Relaxed structures from a DFT study of interstitial W in GaN (P63mc)

They can include metastable forms and reference structures, such as a clean host or a free molecule. Learned potentials proposed many of the starting structures, and made any amorphous part.

A periodic cell (Ga70N70W), relaxed in r2SCAN:
141
Lattice="9.5516 5.5146 -5.1844 3.1839 11.0292 5.1844 11.1435 -2.7573 5.1844" pbc="T T T"
N 7.943 4.586 -3.279
N 11.147 4.585 -3.22
N 9.545 7.362 -3.219
Ga 9.517 3.654 -2.66
Ga 7.923 6.414 -2.66
Ga 6.363 3.673 -2.613
Ga 11.145 6.434 -2.635
N 9.488 3.634 -0.727
N 12.796 3.642 -0.718
N 6.366 3.674 -0.661
N 7.892 6.398 -0.727
N 11.143 6.433 -0.657
N 14.392 6.41 -0.726
N 9.552 9.26 -0.717
N 12.748 9.255 -0.725
N 1.59 0.917 -0.624
N 15.919 3.698 -0.583
N 11.163 11.934 -0.583
Ga 11.138 4.461 -0.23
Ga 9.432 7.414 -0.229
Ga 12.85 7.417 -0.221
Ga 3.19 1.841 -0.017
Ga 6.378 1.841 -0.027
Ga 9.532 1.827 -0.005
Ga 12.732 1.846 0.03
Ga 4.784 4.602 -0.026
Ga 7.953 4.591 -0.021
Ga 14.318 4.609 0.005
Ga 17.502 4.619 0.023
Ga 6.348 7.341 -0.005
Ga 15.93 7.357 0.004
Ga 7.965 10.104 0.03
Ga 11.151 10.093 0.006
Ga 14.336 10.115 0.004
Ga 12.751 12.847 0.023
N 11.137 4.4 1.67
N 9.378 7.443 1.672
N 12.912 7.452 1.679
W 11.145 6.433 1.776
N 4.788 -0.908 1.916
N 3.192 1.842 1.94
N 6.387 1.857 1.921
N 1.61 4.6 1.916
N 4.802 4.602 1.922
N 7.977 4.605 1.94
N 19.074 7.344 1.94
N 15.896 12.845 1.941
N 9.542 1.844 1.951
N 15.914 1.843 1.952
N 12.743 1.861 1.977
N 14.297 4.617 1.959
N 17.479 4.603 1.958
N 6.367 7.341 1.951
N 15.92 7.347 1.96
N 7.983 10.105 1.977
N 11.148 10.071 1.96
N 14.322 10.112 1.96
N 17.507 10.108 1.975
N 12.726 12.836 1.959
N 9.553 12.86 1.952
Ga 4.806 0.921 2.525
Ga 3.201 3.7 2.526
Ga 20.697 6.475 2.535
Ga 15.954 14.686 2.534
Ga 7.959 0.928 2.584
Ga 11.146 0.948 2.592
Ga 14.327 0.925 2.587
Ga 6.385 3.686 2.583
Ga 9.578 3.702 2.587
Ga 12.696 3.717 2.6
Ga 15.889 3.681 2.586
Ga 4.783 6.429 2.584
Ga 7.992 6.444 2.587
Ga 17.501 6.427 2.603
Ga 14.296 6.456 2.602
Ga 9.567 9.135 2.601
Ga 12.739 9.149 2.602
Ga 6.394 9.179 2.592
Ga 15.907 9.184 2.6
Ga 7.964 11.945 2.587
Ga 11.133 11.918 2.586
Ga 14.316 11.942 2.603
Ga 19.054 9.146 2.676
Ga 17.447 11.928 2.676
Ga 11.151 6.438 3.881
N 7.96 0.926 4.535
N 11.144 0.928 4.548
N 14.335 0.919 4.538
N 6.381 3.683 4.544
N 15.887 3.688 4.542
N 4.783 6.428 4.535
N 6.376 9.185 4.548
N 11.139 11.912 4.541
N 20.687 11.943 4.537
N 7.964 11.954 4.537
N 9.551 -1.805 4.605
N 9.573 3.684 4.559
N 12.706 3.693 4.563
N 7.976 6.447 4.559
N 17.522 6.425 4.556
N 14.32 6.457 4.574
N 3.213 9.172 4.604
N 9.552 9.157 4.564
N 12.754 9.172 4.574
N 15.912 9.186 4.56
N 19.073 9.18 4.61
N 17.487 11.928 4.61
N 14.326 11.96 4.556
Ga 22.278 12.861 5.142
Ga 11.152 -0.905 5.198
Ga 9.538 1.833 5.178
Ga 12.748 1.837 5.159
Ga 7.972 4.603 5.201
Ga 14.306 4.61 5.203
Ga 6.356 7.344 5.178
Ga 15.943 7.35 5.201
Ga 4.793 10.11 5.198
Ga 7.966 10.121 5.159
Ga 11.146 10.084 5.203
Ga 14.338 10.132 5.201
Ga 17.494 10.101 5.232
Ga 20.692 10.111 5.176
Ga 19.103 12.864 5.176
Ga 11.136 4.434 5.436
Ga 9.408 7.428 5.435
Ga 12.886 7.44 5.444
N 11.151 6.437 5.651
N 14.323 4.599 7.159
N 15.952 7.351 7.153
N 11.144 10.104 7.159
N 14.342 10.139 7.154
N 17.505 10.107 7.172
N 11.136 4.462 7.348
N 9.431 7.411 7.347
N 12.854 7.421 7.358
Ga 11.14 6.431 7.721
Ga 15.917 9.19 7.794
Ga 12.773 3.637 7.854
Ga 14.396 6.42 7.857
Ga 9.536 9.242 7.853
Ga 12.758 9.257 7.857

A periodic cell (Ga70N70W, charge +1, atomic moments summing to 0.9 μB), relaxed in r2SCAN:
141
Lattice="9.5516 5.5146 -5.1844 3.1839 11.0292 5.1844 11.1435 -2.7573 5.1844" pbc="T T T"
N 7.952 4.588 -3.274
N 11.155 4.587 -3.239
N 9.539 7.373 -3.245
Ga 9.534 3.667 -2.651
Ga 7.943 6.418 -2.65
Ga 11.137 6.443 -2.674
Ga 6.374 3.669 -2.619
N 6.367 3.677 -0.665
N 9.514 3.659 -0.711
N 12.774 3.66 -0.704
N 7.912 6.415 -0.703
N 14.368 6.419 -0.712
N 11.106 6.455 -0.724
N 9.541 9.237 -0.686
N 12.736 9.229 -0.712
N 1.594 0.916 -0.637
N 15.924 3.676 -0.629
N 11.169 11.933 -0.588
Ga 11.143 4.537 -0.189
Ga 9.469 7.393 -0.156
Ga 12.787 7.378 -0.2
Ga 3.196 1.835 -0.03
Ga 6.373 1.844 -0.03
Ga 9.544 1.845 -0.014
Ga 12.748 1.843 -0.016
Ga 4.787 4.59 -0.025
Ga 7.958 4.592 -0.027
Ga 14.333 4.6 -0.035
Ga 17.494 4.601 0.011
Ga 6.357 7.34 -0.011
Ga 15.927 7.359 -0.025
Ga 7.949 10.098 0.022
Ga 11.148 10.094 0.005
Ga 14.323 10.107 -0.004
Ga 12.762 12.85 0.02
N 11.124 4.386 1.748
N 12.924 7.474 1.742
N 9.516 7.362 1.8
N 4.795 -0.916 1.915
N 3.196 1.844 1.921
N 9.543 1.827 1.944
N 12.76 1.807 1.941
N 15.924 1.83 1.935
N 6.38 1.852 1.921
N 1.605 4.606 1.914
N 4.794 4.602 1.922
N 7.973 4.595 1.935
N 14.329 4.598 1.93
W 11.274 6.374 1.898
N 6.383 7.339 1.942
N 19.089 7.339 1.947
N 15.966 7.366 1.937
N 9.558 12.859 1.94
N 15.922 12.853 1.934
N 17.49 4.594 1.952
N 7.987 10.084 1.963
N 11.156 10.085 1.956
N 14.331 10.123 1.953
N 17.512 10.105 1.966
N 12.738 12.848 1.956
Ga 4.798 0.916 2.526
Ga 12.746 3.625 2.52
Ga 3.198 3.691 2.532
Ga 14.396 6.454 2.52
Ga 15.951 14.694 2.536
Ga 7.951 0.918 2.575
Ga 11.146 0.936 2.581
Ga 14.351 0.899 2.575
Ga 6.375 3.681 2.574
Ga 9.54 3.657 2.594
Ga 15.915 3.66 2.573
Ga 4.801 6.422 2.599
Ga 7.987 6.426 2.585
Ga 17.521 6.416 2.594
Ga 20.7 6.459 2.557
Ga 6.394 9.174 2.588
Ga 9.579 9.152 2.596
Ga 12.752 9.203 2.61
Ga 15.913 9.201 2.592
Ga 7.977 11.932 2.578
Ga 11.142 11.937 2.58
Ga 17.497 11.942 2.622
Ga 14.334 11.958 2.588
Ga 19.037 9.135 2.693
Ga 12.202 5.848 3.936
N 7.949 0.909 4.526
N 11.144 0.939 4.533
N 14.326 0.931 4.527
N 6.365 3.68 4.532
N 15.899 3.677 4.532
N 12.681 3.762 4.541
N 4.8 6.426 4.542
N 8.003 6.426 4.535
N 14.232 6.441 4.549
N 17.489 6.425 4.547
N 6.386 9.18 4.536
N 9.584 9.152 4.539
N 7.97 11.939 4.529
N 11.144 11.943 4.533
N 20.699 11.939 4.512
N 14.334 11.973 4.542
N 9.554 -1.805 4.607
N 9.524 3.648 4.56
N 3.215 9.173 4.595
N 12.752 9.233 4.572
N 15.901 9.185 4.55
N 19.071 9.174 4.614
N 17.505 11.929 4.567
Ga 22.282 12.859 5.145
Ga 11.157 -0.902 5.187
Ga 9.523 1.799 5.184
Ga 12.737 1.836 5.16
Ga 7.942 4.595 5.197
Ga 14.362 4.572 5.246
Ga 6.393 7.342 5.172
Ga 15.923 7.361 5.193
Ga 4.801 10.105 5.187
Ga 7.985 10.094 5.155
Ga 11.134 10.127 5.197
Ga 17.493 10.106 5.215
Ga 20.697 10.113 5.167
Ga 14.347 10.161 5.201
Ga 19.117 12.854 5.156
Ga 9.563 7.343 5.25
N 11.224 6.387 5.431
Ga 11.001 4.392 5.491
Ga 12.839 7.587 5.506
N 15.941 7.341 7.136
N 11.149 10.104 7.146
N 14.333 4.595 7.171
N 9.491 7.38 7.212
N 14.344 10.129 7.15
N 17.515 10.089 7.156
N 11.122 4.466 7.361
N 12.839 7.43 7.37
Ga 11.146 6.428 7.683
Ga 9.548 9.199 7.797
Ga 15.923 9.184 7.786
Ga 12.773 3.637 7.856
Ga 14.391 6.421 7.857
Ga 12.753 9.276 7.875

A periodic cell (Ga70N70W, charge +3, atomic moments summing to 2.8 μB), relaxed in r2SCAN:
141
Lattice="9.5516 5.5146 -5.1844 3.1839 11.0292 5.1844 11.1435 -2.7573 5.1844" pbc="T T T"
W 9.55 5.728 -4.392
N 7.987 4.63 -3.278
N 11.111 4.637 -3.272
N 9.556 7.284 -3.053
Ga 6.345 3.665 -2.591
Ga 9.55 3.598 -2.532
Ga 7.855 6.493 -2.44
Ga 11.253 6.497 -2.43
N 6.374 3.67 -0.653
N 12.729 3.688 -0.663
N 1.607 0.866 -0.638
N 9.552 3.683 -0.626
N 15.92 3.664 -0.639
N 7.942 6.417 -0.554
N 14.337 6.431 -0.627
N 9.561 9.175 -0.647
N 12.741 9.184 -0.625
N 11.143 11.942 -0.635
N 11.175 6.425 -0.54
Ga 3.203 1.844 0.03
Ga 6.365 1.835 0.004
Ga 9.523 1.835 -0.018
Ga 12.742 1.852 -0.035
Ga 4.779 4.584 0.007
Ga 7.949 4.575 0.034
Ga 11.152 4.579 0.04
Ga 14.325 4.6 0.002
Ga 17.487 4.598 0.026
Ga 6.336 7.336 0.031
Ga 9.555 7.353 0.028
Ga 15.924 7.35 0.015
Ga 7.964 10.08 -0.012
Ga 11.147 10.091 0.008
Ga 14.329 10.098 0.017
Ga 12.733 12.831 0.023
Ga 12.772 7.364 0.058
N 4.77 -0.913 1.949
N 15.924 1.835 1.944
N 9.506 1.869 1.918
N 12.787 1.879 1.908
N 1.597 4.575 1.949
N 14.331 4.606 1.949
N 19.103 7.32 1.946
N 7.986 10.11 1.939
N 9.561 12.87 1.942
N 3.208 1.845 1.97
N 6.371 1.837 1.953
N 4.78 4.587 1.955
N 7.948 4.585 1.965
N 11.141 4.583 1.976
N 17.486 4.596 1.967
N 6.365 7.321 1.963
N 9.552 7.344 1.971
N 12.746 7.357 1.997
N 15.921 7.355 1.969
N 11.156 10.097 1.96
N 14.329 10.105 1.972
N 17.502 10.095 1.965
N 12.735 12.846 1.967
N 15.901 12.872 1.957
Ga 11.15 1.105 2.454
Ga 6.429 9.147 2.53
Ga 4.8 0.921 2.611
Ga 7.952 0.92 2.596
Ga 14.332 0.915 2.591
Ga 3.198 3.687 2.611
Ga 6.364 3.669 2.609
Ga 9.533 3.694 2.605
Ga 12.753 3.704 2.601
Ga 15.893 3.67 2.602
Ga 4.776 6.416 2.605
Ga 7.965 6.415 2.595
Ga 11.146 6.43 2.601
Ga 14.337 6.433 2.61
Ga 17.501 6.438 2.605
Ga 20.7 6.422 2.579
Ga 9.568 9.18 2.591
Ga 12.746 9.191 2.623
Ga 15.912 9.186 2.614
Ga 19.093 9.162 2.581
Ga 7.976 11.938 2.594
Ga 11.132 11.924 2.594
Ga 14.33 11.927 2.614
Ga 17.503 11.934 2.581
Ga 15.938 14.704 2.586
Ga 11.144 -0.711 4.339
N 11.152 1.108 4.434
N 9.537 -1.895 4.545
N 7.968 0.9 4.547
N 14.324 0.901 4.541
N 9.541 3.674 4.547
N 12.755 3.686 4.545
N 15.91 3.657 4.549
N 7.977 6.396 4.544
N 6.525 9.088 4.486
N 19.078 9.147 4.53
N 9.582 9.178 4.54
N 20.538 11.84 4.472
N 7.953 11.939 4.546
N 11.13 11.94 4.539
N 17.484 11.932 4.528
N 6.365 3.666 4.557
N 4.775 6.431 4.558
N 11.146 6.417 4.552
N 14.335 6.42 4.563
N 17.51 6.407 4.556
N 3.184 9.223 4.579
N 12.752 9.186 4.597
N 15.908 9.183 4.59
N 14.319 11.942 4.58
Ga 5.004 9.912 5.041
Ga 22.058 12.661 5.035
Ga 9.525 1.858 5.19
Ga 12.774 1.867 5.193
Ga 7.958 4.575 5.197
Ga 11.143 4.573 5.168
Ga 14.333 4.589 5.202
Ga 6.402 7.271 5.194
Ga 9.552 7.339 5.166
Ga 12.736 7.325 5.171
Ga 15.924 7.33 5.177
Ga 20.657 10.024 5.181
Ga 8.031 10.112 5.189
Ga 11.146 10.108 5.179
Ga 14.331 10.11 5.217
Ga 17.517 10.102 5.168
Ga 19.034 12.865 5.182
N 11.134 4.548 7.118
N 12.717 7.304 7.146
N 9.527 7.353 7.117
N 11.121 10.111 7.139
N 17.534 10.109 7.13
N 14.325 4.58 7.161
N 15.936 7.306 7.151
N 14.328 10.13 7.299
Ga 11.081 6.376 7.695
Ga 12.652 9.129 7.695
Ga 16.002 9.131 7.695
Ga 12.727 3.656 7.779
Ga 14.326 6.409 7.758
Ga 9.534 9.177 7.779

A periodic cell (Ga70N70W, charge +5, atomic moments summing to 0.9 μB), relaxed in r2SCAN:
141
Lattice="9.5516 5.5146 -5.1844 3.1839 11.0292 5.1844 11.1435 -2.7573 5.1844" pbc="T T T"
W 9.93 5.297 -4.221
N 8.103 4.644 -3.345
N 9.583 7.198 -3.339
N 11.136 4.6 -3.104
Ga 6.311 3.642 -2.6
Ga 7.874 6.479 -2.531
Ga 9.41 3.432 -2.393
Ga 11.287 6.674 -2.38
N 6.38 3.683 -0.676
N 9.573 9.161 -0.688
N 9.537 3.666 -0.563
N 12.733 3.681 -0.632
N 15.906 3.677 -0.644
N 7.972 6.424 -0.64
N 14.328 6.44 -0.628
N 12.746 9.198 -0.636
N 11.142 11.962 -0.649
N 1.496 0.879 -0.548
N 11.155 6.453 -0.547
N 12.719 14.808 -0.549
Ga 7.989 10.109 -0.053
Ga 6.358 1.84 -0.005
Ga 9.528 1.794 0.043
Ga 12.72 1.836 0
Ga 3.198 1.851 0.023
Ga 4.776 4.591 -0.008
Ga 7.935 4.601 0.041
Ga 11.156 4.587 0.035
Ga 14.323 4.614 0.019
Ga 17.458 4.626 0.004
Ga 6.351 7.322 -0.026
Ga 9.534 7.364 0.046
Ga 15.913 7.368 0.017
Ga 11.157 10.106 -0.011
Ga 14.333 10.122 0.013
Ga 12.725 12.844 0.017
Ga 12.785 7.385 0.07
N 4.759 -0.901 1.942
N 6.364 1.85 1.94
N 15.937 1.848 1.93
N 12.753 1.855 1.943
N 1.605 4.579 1.939
N 4.794 4.61 1.938
N 6.383 7.287 1.906
N 19.102 7.322 1.944
N 8.042 10.136 1.89
N 11.159 10.089 1.933
N 9.561 12.871 1.933
N 15.895 12.876 1.942
N 9.53 1.848 1.964
N 3.23 1.875 1.958
N 7.954 4.585 1.96
N 11.14 4.596 1.964
N 14.325 4.61 1.963
N 17.496 4.601 1.952
N 9.544 7.349 1.97
N 12.748 7.354 1.997
N 15.919 7.352 1.973
N 14.336 10.106 1.966
N 17.498 10.098 1.96
N 12.722 12.806 1.953
Ga 6.584 9.078 2.432
Ga 11.141 0.994 2.539
Ga 4.813 0.927 2.615
Ga 7.943 0.934 2.598
Ga 14.332 0.939 2.588
Ga 3.227 3.728 2.606
Ga 6.368 3.676 2.607
Ga 9.544 3.686 2.597
Ga 12.738 3.692 2.594
Ga 15.893 3.68 2.59
Ga 4.784 6.431 2.593
Ga 7.974 6.399 2.607
Ga 11.146 6.433 2.604
Ga 14.338 6.438 2.627
Ga 17.495 6.443 2.607
Ga 20.705 6.489 2.573
Ga 9.594 9.181 2.598
Ga 12.746 9.194 2.608
Ga 15.916 9.183 2.612
Ga 19.092 9.188 2.573
Ga 7.962 11.947 2.582
Ga 11.11 11.889 2.594
Ga 14.339 11.92 2.61
Ga 17.498 11.934 2.577
Ga 16.026 14.646 2.64
Ga 4.952 10.005 4.171
N 6.524 9.109 4.417
N 9.542 -1.835 4.547
N 7.952 0.926 4.549
N 14.318 0.902 4.538
N 11.138 1.059 4.498
N 9.535 3.699 4.542
N 12.74 3.694 4.541
N 15.909 3.661 4.532
N 7.953 6.423 4.545
N 4.762 6.465 4.544
N 9.564 9.199 4.539
N 19.091 9.177 4.521
N 7.929 11.949 4.532
N 11.124 11.948 4.535
N 17.473 11.942 4.529
N 20.564 11.885 4.48
N 6.358 3.683 4.552
N 11.133 6.437 4.552
N 14.336 6.441 4.604
N 17.518 6.42 4.573
N 12.729 9.201 4.562
N 15.915 9.182 4.594
N 14.311 11.955 4.555
Ga 11.038 -0.691 4.996
Ga 22.032 12.841 4.991
Ga 9.504 1.896 5.18
Ga 12.77 1.882 5.177
Ga 7.946 4.599 5.192
Ga 11.135 4.596 5.164
Ga 14.328 4.586 5.171
Ga 6.376 7.327 5.18
Ga 15.935 7.346 5.18
Ga 9.534 7.359 5.165
Ga 12.711 7.363 5.161
Ga 7.995 10.121 5.181
Ga 11.135 10.115 5.189
Ga 14.312 10.117 5.169
Ga 17.519 10.114 5.16
Ga 20.67 10.063 5.17
Ga 19.024 12.877 5.166
N 11.135 4.573 7.116
N 14.322 4.58 7.146
N 9.51 7.367 7.117
N 12.682 7.366 7.149
N 11.121 10.126 7.142
N 17.524 10.126 7.136
N 14.295 10.147 7.154
N 15.946 7.34 7.288
Ga 14.225 6.398 7.638
Ga 15.905 9.297 7.642
Ga 11.063 6.405 7.698
Ga 12.696 9.213 7.732
Ga 12.716 3.669 7.77
Ga 9.544 9.193 7.77

A periodic cell (Ga70N70W, charge +4), relaxed in r2SCAN:
141
Lattice="9.5516 5.5146 -5.1844 3.1839 11.0292 5.1844 11.1435 -2.7573 5.1844" pbc="T T T"
N 7.95 4.595 -3.224
N 11.147 4.587 -3.173
N 9.56 7.357 -3.18
Ga 11.152 6.43 -2.705
Ga 6.366 3.666 -2.587
Ga 9.519 3.653 -2.616
Ga 7.951 6.419 -2.59
N 9.511 3.641 -0.664
N 12.731 9.247 -0.669
N 1.593 0.916 -0.6
N 12.766 3.636 -0.638
N 6.371 3.669 -0.638
N 15.93 3.659 -0.633
N 7.961 6.422 -0.635
N 14.371 6.424 -0.645
N 9.551 9.204 -0.628
N 11.139 11.951 -0.62
Ga 11.128 4.458 -0.154
N 11.178 6.413 -0.239
Ga 12.844 7.437 -0.155
Ga 3.191 1.837 0.008
Ga 6.369 1.839 0.003
Ga 9.541 1.809 -0.003
Ga 12.752 1.774 -0.038
Ga 4.796 4.57 0.005
Ga 7.948 4.584 0
Ga 14.35 4.579 -0.039
Ga 17.508 4.587 0.014
Ga 6.386 7.349 0.022
Ga 9.475 7.401 -0.019
Ga 15.973 7.37 -0.04
Ga 7.95 10.114 0.031
Ga 11.136 10.128 0.018
Ga 14.336 10.131 0.005
Ga 12.734 12.864 0.012
N 12.746 1.721 1.923
N 11.108 4.447 1.879
N 1.592 4.62 1.94
N 4.782 4.608 1.948
N 14.33 4.592 1.941
N 16.024 7.398 1.919
N 12.847 7.454 1.872
N 4.787 -0.924 1.965
N 3.192 1.847 2.001
N 6.379 1.841 1.955
N 9.552 1.809 1.951
N 15.912 1.829 1.966
N 7.959 4.597 1.954
N 17.512 4.596 1.966
W 11.265 6.358 2.011
N 6.379 7.349 1.967
N 9.552 7.35 1.993
N 19.125 7.351 1.965
N 7.962 10.09 1.975
N 11.139 10.106 1.965
N 14.344 10.12 1.955
N 17.524 10.111 1.963
N 9.544 12.861 1.966
N 12.733 12.854 1.955
N 15.929 12.859 1.966
Ga 12.785 3.495 2.454
Ga 14.505 6.48 2.451
Ga 4.809 0.908 2.572
Ga 7.955 0.898 2.591
Ga 11.125 0.88 2.604
Ga 14.359 0.862 2.603
Ga 9.463 3.605 2.613
Ga 3.189 3.718 2.568
Ga 6.356 3.675 2.586
Ga 15.945 3.654 2.596
Ga 4.802 6.426 2.634
Ga 7.933 6.412 2.635
Ga 17.562 6.422 2.611
Ga 20.709 6.454 2.605
Ga 6.369 9.184 2.619
Ga 9.551 9.223 2.639
Ga 15.936 9.223 2.607
Ga 19.076 9.171 2.648
Ga 12.75 9.294 2.62
Ga 7.965 11.933 2.611
Ga 17.525 11.943 2.599
Ga 11.134 11.96 2.6
Ga 14.33 11.961 2.593
Ga 15.95 14.685 2.579
Ga 12.662 5.56 3.825
N 7.974 0.899 4.539
N 9.498 3.643 4.55
N 6.354 3.683 4.535
N 12.718 3.738 4.521
N 15.954 3.656 4.547
N 14.268 6.415 4.525
N 11.134 11.947 4.547
N 14.322 11.941 4.543
N 17.529 11.917 4.546
N 9.558 -1.832 4.588
N 11.146 0.924 4.555
N 14.325 0.928 4.558
N 4.781 6.442 4.565
N 7.953 6.425 4.564
N 11.117 6.445 4.556
N 17.499 6.424 4.559
N 3.187 9.192 4.579
N 6.366 9.192 4.57
N 9.551 9.196 4.568
N 12.733 9.244 4.554
N 15.908 9.178 4.554
N 19.098 9.176 4.577
N 20.695 11.944 4.571
N 7.957 11.951 4.567
Ga 11.144 -0.92 5.204
Ga 9.541 1.803 5.206
Ga 12.73 1.805 5.193
Ga 7.918 4.596 5.207
Ga 6.363 7.357 5.206
Ga 9.507 7.376 5.194
Ga 15.947 7.371 5.213
Ga 4.777 10.102 5.204
Ga 7.954 10.116 5.2
Ga 11.12 10.14 5.208
Ga 14.346 10.129 5.213
Ga 17.514 10.092 5.209
Ga 20.688 10.108 5.205
Ga 19.102 12.854 5.198
Ga 22.282 12.865 5.2
Ga 10.957 4.531 5.338
Ga 14.465 4.516 5.316
Ga 12.7 7.54 5.345
N 9.557 7.347 7.137
N 15.912 7.336 7.147
N 11.127 4.589 7.208
N 14.336 4.593 7.196
N 12.733 7.36 7.215
N 11.149 10.096 7.15
N 14.326 10.084 7.159
N 17.512 10.071 7.157
Ga 12.733 3.676 7.818
Ga 11.125 6.439 7.827
Ga 14.338 6.438 7.827
Ga 9.562 9.179 7.785
Ga 12.733 9.214 7.839
Ga 15.919 9.176 7.807

A periodic cell (Ga36N36W, charge +1, atomic moments summing to 0.9 μB), relaxed in r2SCAN:
73
Lattice="9.5516 0 0 4.7758 8.2719 0 0 0 10.3689" pbc="T T T"
Ga 6.37 1.846 0.004
Ga 4.803 4.624 0.012
Ga 7.981 4.601 0.049
Ga 6.379 7.395 0.045
Ga 9.552 7.364 0.01
Ga 12.73 7.362 0.012
N 9.39 1.512 1.643
W 10.981 2.696 1.55
N 3.35 2.008 1.804
N 11.397 4.703 1.806
N 6.348 1.848 1.953
N 7.965 4.623 2.014
N 4.887 4.661 1.956
N 12.71 7.327 1.958
N 6.389 7.353 2.007
N 9.543 7.365 1.963
Ga 4.763 0.937 2.579
Ga 7.889 0.876 2.569
Ga 6.392 3.68 2.612
Ga 11.136 6.441 2.585
Ga 4.775 6.463 2.599
Ga 7.961 6.452 2.639
Ga 3.391 3.819 2.72
Ga 1.441 0.748 2.896
Ga 9.381 3.751 2.936
N 4.748 0.93 4.525
N 7.952 0.938 4.529
N 11.124 6.437 4.535
N 3.197 3.705 4.609
N 6.36 3.695 4.559
N 4.771 6.443 4.55
N 7.943 6.446 4.584
N 1.552 0.873 4.76
N 9.48 3.727 4.797
Ga 3.18 1.848 5.2
Ga 6.345 1.857 5.163
Ga 4.798 4.626 5.231
Ga 11.145 4.628 5.23
Ga 9.536 7.364 5.19
Ga 12.729 7.356 5.163
Ga 9.506 1.845 5.279
Ga 7.881 4.65 5.305
Ga 6.353 7.296 5.286
N 3.189 1.85 7.134
N 6.344 1.865 7.101
N 12.734 7.341 7.102
N 9.529 7.355 7.131
N 9.525 1.838 7.211
N 4.797 4.623 7.156
N 7.925 4.624 7.222
N 11.142 4.615 7.162
N 6.362 7.331 7.203
Ga 1.607 0.91 7.742
Ga 4.785 0.917 7.741
Ga 7.895 0.897 7.711
Ga 3.204 3.699 7.721
Ga 11.133 6.469 7.749
Ga 6.357 3.679 7.824
Ga 9.534 3.707 7.766
Ga 4.762 6.446 7.822
Ga 7.954 6.448 7.851
N 7.867 0.873 9.628
N 3.247 3.723 9.644
N 1.643 0.92 9.687
N 4.824 0.9 9.681
N 9.55 3.702 9.728
N 11.138 6.494 9.684
N 6.388 3.684 9.769
N 7.96 6.444 9.795
N 4.785 6.469 9.768
Ga 9.458 1.752 10.079
Ga 3.294 1.866 10.195
Ga 11.209 4.684 10.199

A periodic cell (Ga36N36W, charge +1, atomic moments summing to 0.9 μB), relaxed in r2SCAN:
73
Lattice="9.5516 0 0 4.7758 8.2719 0 0 0 10.3689" pbc="T T T"
Ga 3.205 1.847 0.035
Ga 6.381 1.842 0.014
Ga 4.787 4.599 0.012
Ga 7.977 4.604 0.003
W 0.178 0.105 1.464
N 9.241 2.054 1.705
N 6.399 6.981 1.711
N 7.978 4.605 1.945
N 11.163 4.606 1.943
N 12.733 7.349 1.855
N 9.574 7.359 1.942
N 6.322 1.85 1.964
N 3.239 1.865 1.995
N 4.766 4.545 1.962
Ga 4.791 0.919 2.615
Ga 3.193 3.683 2.614
Ga 6.386 3.684 2.578
Ga 9.552 3.719 2.565
Ga 7.999 6.411 2.565
Ga 11.155 6.437 2.579
Ga 4.832 6.266 2.749
Ga 7.847 1.05 2.754
Ga 1.79 1.03 2.9
N 6.39 3.687 4.528
N 9.585 3.679 4.52
N 11.174 6.449 4.518
N 7.981 6.46 4.519
N 4.805 0.937 4.559
N 7.964 0.957 4.638
N 3.217 3.689 4.558
N 4.812 6.416 4.633
N 1.685 0.971 4.762
Ga 7.979 4.605 5.141
Ga 6.361 1.878 5.226
Ga 9.58 1.87 5.229
Ga 4.808 4.567 5.224
Ga 11.178 4.608 5.163
Ga 6.41 7.359 5.227
Ga 9.581 7.373 5.164
Ga 12.751 7.36 5.182
Ga 3.28 1.891 5.289
N 4.792 4.571 7.149
N 7.962 4.594 7.081
N 11.176 4.599 7.102
N 9.574 7.373 7.103
N 12.737 7.35 7.113
N 3.224 1.857 7.208
N 6.359 1.858 7.153
N 9.564 1.852 7.171
N 6.388 7.351 7.169
Ga 7.944 0.918 7.714
Ga 9.567 3.727 7.707
Ga 4.77 6.413 7.712
Ga 8.012 6.417 7.708
Ga 11.14 6.428 7.729
Ga 1.624 0.933 7.767
Ga 4.797 0.919 7.818
Ga 3.197 3.689 7.817
Ga 6.388 3.684 7.798
N 7.921 0.913 9.649
N 9.567 3.769 9.636
N 4.752 6.396 9.647
N 8.045 6.399 9.637
N 6.387 3.684 9.748
N 11.112 6.413 9.673
N 1.631 0.94 9.753
N 4.789 0.923 9.76
N 3.195 3.68 9.759
Ga 9.496 1.964 10.113
Ga 6.446 7.24 10.117
Ga 12.673 7.313 10.203
Ga 11.159 4.601 10.359
Ga 9.565 7.36 10.359

A periodic cell (Ga36N36W, charge +2, atomic moments summing to 1.7 μB), relaxed in r2SCAN:
73
Lattice="9.5516 0 0 4.7758 8.2719 0 0 0 10.3689" pbc="T T T"
Ga 7.912 4.635 0.014
Ga 11.109 4.621 0.029
Ga 9.496 7.376 0.015
N 9.676 1.957 1.743
N 12.69 7.194 1.744
W 8.005 0.9 1.893
N 3.207 1.866 1.941
N 6.299 1.869 1.86
N 4.758 4.56 1.945
N 7.924 4.605 1.966
N 11.113 4.615 1.975
N 6.333 7.367 1.951
N 9.517 7.368 1.966
Ga 1.634 0.963 2.494
Ga 4.752 6.373 2.498
Ga 4.756 0.921 2.597
Ga 3.149 3.694 2.583
Ga 6.348 3.685 2.6
Ga 9.524 3.709 2.587
Ga 7.926 6.446 2.585
Ga 11.101 6.444 2.587
Ga 9.054 0.294 3.905
N 1.435 0.95 4.524
N 4.732 0.952 4.537
N 3.129 3.709 4.529
N 6.32 3.7 4.542
N 9.495 3.726 4.544
N 7.908 6.464 4.531
N 11.079 6.466 4.544
N 4.671 6.555 4.529
Ga 3.144 1.88 5.166
Ga 4.722 4.612 5.167
Ga 7.9 4.639 5.188
Ga 11.095 4.63 5.172
Ga 6.371 7.352 5.227
Ga 9.486 7.386 5.185
N 7.962 0.922 5.309
Ga 6.295 1.882 5.252
Ga 9.573 2.085 5.485
Ga 12.54 7.218 5.485
N 3.128 1.867 7.098
N 4.72 4.623 7.1
N 7.903 4.631 7.126
N 11.094 4.622 7.111
N 6.318 7.377 7.138
N 9.487 7.377 7.123
N 6.257 1.896 7.207
N 9.569 1.928 7.357
N 12.666 7.289 7.358
Ga 7.895 0.955 7.665
Ga 1.602 0.925 7.799
Ga 4.697 0.936 7.767
Ga 3.128 3.705 7.761
Ga 6.309 3.728 7.769
Ga 9.502 3.796 7.827
Ga 4.771 6.415 7.802
Ga 11.014 6.414 7.827
Ga 7.91 6.458 7.789
N 1.609 0.915 9.72
N 4.711 0.921 9.707
N 7.92 0.95 9.742
N 3.139 3.704 9.717
N 6.332 3.734 9.71
N 9.509 3.777 9.734
N 4.786 6.423 9.723
N 11.042 6.429 9.734
N 7.921 6.457 9.733
Ga 9.592 1.92 10.15
Ga 6.266 1.898 10.221
Ga 12.688 7.287 10.154
Ga 3.164 1.872 10.356
Ga 4.737 4.599 10.362
Ga 6.345 7.367 10.363
